Relaxed structures: MgZnSnO4

One point defect at a time was put into MgZnSnO4: Mg vacancy (6-fold site); Sn vacancy (6-fold site); Sn vacancy (4-fold site). The perfect cell has 28 atoms. Its lattice was held, and the atoms relaxed.

A neutral Mg vacancy (6-fold site) in MgZnSnO4 (Cm), 28-atom cell, spin-polarized, relaxed in r2SCAN:
27
Lattice="0 -6.0447 0 -5.2661 3.0224 -0.0085 1.7175 -3.0224 -10.1328" pbc="T T T"
Sn 1.631 -6.045 -10.025
Mg -0.045 -3.022 -9.576
O 1.036 -7.587 -8.933
O 1.036 -4.502 -8.933
O -1.899 -3.022 -8.935
O -1.789 -6.045 -8.737
Zn -2.632 -4.528 -7.694
Zn -2.632 -1.516 -7.694
O -3.331 -3.022 -6.428
O -1.06 -4.55 -6.286
O -1.06 -1.495 -6.286
O -3.447 0 -6.318
Sn -0.036 -3.022 -5.594
Sn -1.759 -6.045 -5.051
Mg -3.487 -3.022 -4.398
O -0.104 -6.045 -3.859
O -2.605 -4.655 -3.79
O -2.605 -1.39 -3.79
O -0.036 -3.022 -3.611
Zn -0.94 -4.583 -2.552
Zn -0.94 -1.461 -2.552
Mg -3.479 0 -2.545
O -1.75 0 -1.434
O -4.465 -1.386 -1.317
O -4.465 1.386 -1.317
O -1.733 -3.022 -1.23
Sn -3.632 -3.022 -0.543

A neutral Mg vacancy (6-fold site) in MgZnSnO4 (Cm), 28-atom cell, spin-polarized, relaxed in PBEsol:
27
Lattice="0 -6.0504 0 -5.2688 3.0252 -0.0071 1.721 -3.0252 -10.1542" pbc="T T T"
Sn 1.629 -6.05 -10.04
Mg -0.032 -3.025 -9.609
O 1.064 -7.61 -8.955
O 1.064 -4.49 -8.955
O -1.883 -3.025 -8.962
O -1.813 -6.05 -8.693
Zn -2.641 -4.506 -7.67
Zn -2.641 -1.544 -7.67
O -3.32 -3.025 -6.499
O -1.036 -4.576 -6.326
O -1.036 -1.474 -6.326
O -3.457 0 -6.323
Sn -0.056 -3.025 -5.596
Sn -1.751 -6.05 -5.056
Mg -3.472 -3.025 -4.489
O -0.089 -6.05 -3.869
O -2.6 -4.654 -3.804
O -2.6 -1.397 -3.804
O -0.05 -3.025 -3.601
Zn -0.943 -4.587 -2.554
Zn -0.943 -1.463 -2.554
Mg -3.479 0 -2.552
O -1.743 0 -1.45
O -4.475 -1.386 -1.323
O -4.475 1.386 -1.323
O -1.763 -3.025 -1.209
Sn -3.672 -3.025 -0.496

A neutral Sn vacancy (6-fold site) in MgZnSnO4 (Cm), 28-atom cell, spin-polarized, relaxed in r2SCAN:
27
Lattice="0 -6.0447 0 -5.2661 3.0224 -0.0085 1.7175 -3.0224 -10.1328" pbc="T T T"
Mg 0.012 -3.022 -9.676
O -1.737 -3.022 -8.76
O 0.832 -7.565 -8.721
O -1.8 -6.045 -8.744
O 0.832 -4.524 -8.721
Mg 0.009 -6.045 -7.665
Zn -2.706 -4.477 -7.74
Zn -2.706 -1.568 -7.74
O -3.507 -3.022 -6.529
O -0.937 -4.64 -6.352
O -0.937 -1.405 -6.352
O -3.435 0 -6.346
Sn -0.037 -3.022 -5.608
Sn -1.776 0 -4.983
Mg -3.513 -3.022 -4.479
O -0.121 -6.045 -3.825
O -2.596 -4.633 -3.809
O -2.596 -1.411 -3.809
O -0.03 -3.022 -3.643
Mg -3.535 0 -2.465
Zn -0.88 -4.531 -2.43
Zn -0.88 -1.513 -2.43
O -1.753 0 -1.46
O -4.43 -1.453 -1.36
O -4.43 1.453 -1.36
O -1.7 -3.022 -1.319
Sn -3.547 -3.022 -0.634

A neutral Sn vacancy (6-fold site) in MgZnSnO4 (Cm), 28-atom cell, spin-polarized, relaxed in PBEsol:
27
Lattice="0 -6.0504 0 -5.2688 3.0252 -0.0071 1.721 -3.0252 -10.1542" pbc="T T T"
Mg 0.059 -3.025 -9.64
O -1.805 -6.05 -8.793
O 0.858 -7.576 -8.679
O 0.858 -4.525 -8.679
O -1.647 -3.025 -8.653
Zn -2.691 -4.459 -7.796
Zn -2.691 -1.592 -7.796
Mg 0.034 -6.05 -7.693
O -3.488 -3.025 -6.511
O -0.944 -4.673 -6.357
O -0.944 -1.378 -6.357
O -3.407 0 -6.346
Sn -0.035 -3.025 -5.687
Sn -1.782 0 -4.999
Mg -3.501 -3.025 -4.465
O -0.126 -6.05 -3.798
O -2.585 -4.642 -3.784
O -2.585 -1.409 -3.784
O -0.029 -3.025 -3.702
Zn -0.911 -4.546 -2.457
Zn -0.911 -1.504 -2.457
Mg -3.555 0 -2.473
O -1.744 -3.025 -1.424
O -4.482 -1.456 -1.398
O -1.783 0 -1.434
O -4.482 1.456 -1.398
Sn -3.573 -3.025 -0.674

A neutral Sn vacancy (4-fold site) in MgZnSnO4 (Cm), 28-atom cell, spin-polarized, relaxed in r2SCAN:
27
Lattice="0 -6.0447 0 -5.2661 3.0224 -0.0085 1.7175 -3.0224 -10.1328" pbc="T T T"
Sn -3.544 -3.022 -10.076
Mg -0.016 -3.022 -9.505
O 0.914 -7.455 -8.874
O 0.914 -4.635 -8.874
O -1.901 -3.022 -8.901
O -1.789 -6.045 -8.767
Mg -0.027 -6.045 -7.618
Zn -2.698 -4.498 -7.597
Zn -2.698 -1.547 -7.597
O -3.583 -3.022 -6.529
O -1.081 -4.696 -6.446
O -1.081 -1.349 -6.446
O -3.247 0 -6.447
Sn -1.73 -6.045 -5.016
Mg -3.456 -3.022 -4.549
O -0.078 -6.045 -3.793
O -2.591 -4.645 -3.776
O -2.591 -1.4 -3.776
O -0.094 -3.022 -3.397
Zn -0.916 -4.574 -2.563
Zn -0.916 -1.471 -2.563
Mg -3.487 0 -2.582
O -1.71 0 -1.437
O -4.42 -1.405 -1.277
O -4.42 1.405 -1.277
O -1.658 -3.022 -1.232
Sn -3.53 -3.022 -0.57

A neutral Sn vacancy (4-fold site) in MgZnSnO4 (Cm), 28-atom cell, spin-polarized, relaxed in PBEsol:
27
Lattice="0 -6.0504 0 -5.2688 3.0252 -0.0071 1.721 -3.0252 -10.1542" pbc="T T T"
Sn -3.525 -3.025 -10.096
Mg 0.005 -3.025 -9.532
O 0.946 -7.466 -8.88
O 0.946 -4.635 -8.88
O -1.884 -3.025 -8.894
O -1.769 -6.05 -8.781
Mg -0.012 -6.05 -7.63
Zn -2.687 -4.505 -7.596
Zn -2.687 -1.545 -7.596
O -1.085 -4.712 -6.471
O -3.578 -3.025 -6.539
O -1.085 -1.339 -6.471
O -3.299 0 -6.48
Sn -1.763 0 -5.042
Mg -3.477 -3.025 -4.561
O -0.1 -6.05 -3.806
O -2.61 -4.647 -3.788
O -2.61 -1.403 -3.788
O -0.104 -3.025 -3.385
Zn -0.923 -4.578 -2.579
Zn -0.923 -1.473 -2.579
Mg -3.493 0 -2.591
O -1.706 0 -1.444
O -4.413 -1.405 -1.281
O -4.413 1.405 -1.281
O -1.647 -3.025 -1.233
Sn -3.525 -3.025 -0.564
